Relaxed structures: GaAlN2

In GaAlN2, one Al atom in 8 (site 1 of 2) was replaced by Mg, Mn or Cd. All runs used one cell of 32 atoms, in which the atoms and the lattice relaxed.

Mg substituting for Al (site 1 of 2) in GaAlN2 (P3m1), 1 in 8, relaxed in PBE (VASP):
{"group": "P3m1", "cell": {"a": 6.369, "c": 10.331}, "sites": [["Al", "1a", 0, 0, 0.5065], ["Al", "3d", 0.1678, 0.3355, 0.7478], ["Al", "3d", 0.5007, 0.0014, 0.5039], ["Ga", "1a", 0, 0, 0.9958], ["Ga", "1c", "2/3", "1/3", 0.2552], ["Ga", "3d", 0.0026, 0.5013, 0.9961], ["Ga", "3d", 0.1662, 0.3324, 0.2541], ["Mg", "1c", "2/3", "1/3", 0.7471], ["N", "1a", 0, 0, 0.3203], ["N", "1a", 0, 0, 0.8038], ["N", "1c", "2/3", "1/3", 0.0618], ["N", "1c", "2/3", "1/3", 0.5488], ["N", "3d", 0.0018, 0.5009, 0.3173], ["N", "3d", 0.0189, 0.5094, 0.8092], ["N", "3d", 0.1658, 0.3316, 0.0634], ["N", "3d", 0.1669, 0.3338, 0.5616]]}

Mn substituting for Al (site 1 of 2) in GaAlN2 (P3m1), 1 in 8, spin-polarized, relaxed in PBE (VASP):
{"group": "P3m1", "cell": {"a": 6.366, "c": 10.289}, "sites": [["Al", "1a", 0, 0, 0.5046], ["Al", "3d", 0.0018, 0.5009, 0.5043], ["Al", "3d", 0.1663, 0.3325, 0.7471], ["Ga", "1a", 0, 0, 0.9972], ["Ga", "1c", "2/3", "1/3", 0.2544], ["Ga", "3d", 0.0011, 0.5006, 0.9981], ["Ga", "3d", 0.1664, 0.3329, 0.2542], ["Mn", "1c", "2/3", "1/3", 0.7487], ["N", "1a", 0, 0, 0.3193], ["N", "1a", 0, 0, 0.8037], ["N", "1c", "2/3", "1/3", 0.0612], ["N", "1c", "2/3", "1/3", 0.5566], ["N", "3d", 0.0004, 0.5002, 0.3187], ["N", "3d", 0.0111, 0.5056, 0.8055], ["N", "3d", 0.1663, 0.3325, 0.0621], ["N", "3d", 0.1666, 0.3333, 0.5614]]}

Cd substituting for Al (site 1 of 2) in GaAlN2 (P3m1), 1 in 8, spin-polarized, relaxed in PBE (VASP):
{"group": "P3m1", "cell": {"a": 6.391, "c": 10.426}, "sites": [["Al", "1a", 0, 0, 0.5055], ["Al", "3d", 0.0017, 0.5009, 0.4992], ["Al", "3d", 0.1668, 0.3336, 0.7471], ["Cd", "1c", "2/3", "1/3", 0.7427], ["Ga", "1a", 0, 0, 0.9969], ["Ga", "1c", "2/3", "1/3", 0.2561], ["Ga", "3d", 0.004, 0.502, 0.0014], ["Ga", "3d", 0.1656, 0.3313, 0.2536], ["N", "1a", 0, 0, 0.3214], ["N", "1a", 0, 0, 0.8037], ["N", "1c", "2/3", "1/3", 0.0623], ["N", "1c", "2/3", "1/3", 0.5341], ["N", "3d", 0.0037, 0.5018, 0.3156], ["N", "3d", 0.0362, 0.5181, 0.8155], ["N", "3d", 0.1649, 0.3298, 0.0648], ["N", "3d", 0.1673, 0.3346, 0.562]]}
